Relaxed structures: MnAg3Zn4

In MnAg3Zn4, every Ag atom was replaced by Li or Cu. Each began in the structure of MnAg3Zn4, and the atoms and the lattice relaxed within its symmetry.

MnLi3Zn4 (P4/mmm), held on the lattice of MnAg3Zn4, spin-polarized, relaxed in PBEsol (VASP):
{"group": "P4/mmm", "cell": {"a": 2.809, "c": 14.789}, "sites": [["Li", "1b", 0, 0, 0.5], ["Li", "2g", 0, 0, 0.2384], ["Mn", "1a", 0, 0, 0], ["Zn", "2h", 0.5, 0.5, 0.1113], ["Zn", "2h", 0.5, 0.5, 0.3672]]}
